Relaxed structures: Li2CaSiO4

One point defect at a time was put into Li2CaSiO4: Ca-on-Li antisite; Ca vacancy. The perfect cell has 32 atoms. Its lattice was held, and the atoms relaxed.

Li2CaSiO4 (I-42m), relaxed in r2SCAN (VASP):
{"group": "I-42m", "cell": {"a": 5.032, "c": 6.454}, "sites": [["Ca", "2b", 0, 0, 0.5], ["Li", "4d", 0, 0.5, 0.25], ["O", "8i", 0.1903, 0.1903, 0.8565], ["Si", "2a", 0, 0, 0]]}

A neutral Ca-on-Li antisite in Li2CaSiO4 (I-42m), 32-atom cell, spin-polarized, relaxed in r2SCAN (VASP):
{"group": "I-4", "cell": {"a": 7.117, "c": 12.907}, "sites": [["Ca", "2b", 0, 0, 0.5], ["Ca", "8g", 0.2386, 0.2451, 0.8684], ["Li", "2a", 0, 0, 0], ["Li", "2c", 0, 0.5, 0.25], ["Li", "2d", 0, 0.5, 0.75], ["Li", "4e", 0, 0, 0.2638], ["Li", "4f", 0, 0.5, 0.0125], ["O", "8g", 0.0567, 0.2398, 0.056], ["O", "8g", 0.0594, 0.758, 0.792], ["O", "8g", 0.0639, 0.7422, 0.3066], ["O", "8g", 0.0665, 0.2837, 0.5578], ["Si", "8g", 0.2379, 0.7566, 0.8713]]}

A neutral Ca-on-Li antisite in Li2CaSiO4 (I-42m), 32-atom cell, spin-polarized, relaxed in PBEsol (VASP):
{"group": "I-4", "cell": {"a": 7.118, "c": 12.883}, "sites": [["Ca", "2b", 0, 0, 0.5], ["Ca", "8g", 0.2372, 0.2439, 0.8675], ["Li", "2a", 0, 0, 0], ["Li", "2c", 0, 0.5, 0.25], ["Li", "2d", 0, 0.5, 0.75], ["Li", "4e", 0, 0, 0.263], ["Li", "4f", 0, 0.5, 0.0122], ["O", "8g", 0.0553, 0.2406, 0.0558], ["O", "8g", 0.0591, 0.7572, 0.7918], ["O", "8g", 0.0615, 0.7434, 0.3063], ["O", "8g", 0.0639, 0.2814, 0.5578], ["Si", "8g", 0.2391, 0.7562, 0.8714]]}

A neutral Ca vacancy in Li2CaSiO4 (I-42m), 32-atom cell, spin-polarized, relaxed in r2SCAN (VASP):
{"group": "I-4m2", "cell": {"a": 7.117, "c": 12.907}, "sites": [["Ca", "2b", 0, 0, 0.5], ["Ca", "2c", 0, 0.5, 0.25], ["Ca", "2d", 0, 0.5, 0.75], ["Li", "16j", 0.2356, 0.2427, 0.8783], ["O", "8i", 0, 0.191, 0.3268], ["O", "8i", 0, 0.1949, 0.8114], ["O", "8i", 0, 0.3115, 0.5698], ["O", "8i", 0, 0.3215, 0.0806], ["Si", "4e", 0, 0, 0.2547], ["Si", "4f", 0, 0.5, 0.001]]}

A neutral Ca vacancy in Li2CaSiO4 (I-42m), 32-atom cell, spin-polarized, relaxed in PBEsol (VASP):
{"group": "I-4m2", "cell": {"a": 7.118, "c": 12.883}, "sites": [["Ca", "2b", 0, 0, 0.5], ["Ca", "2c", 0, 0.5, 0.25], ["Ca", "2d", 0, 0.5, 0.75], ["Li", "16j", 0.2333, 0.2425, 0.8807], ["O", "8i", 0, 0.1917, 0.3286], ["O", "8i", 0, 0.1969, 0.8095], ["O", "8i", 0, 0.3111, 0.5682], ["O", "8i", 0, 0.317, 0.082], ["Si", "4e", 0, 0, 0.256], ["Si", "4f", 0, 0.5, 0.0049]]}
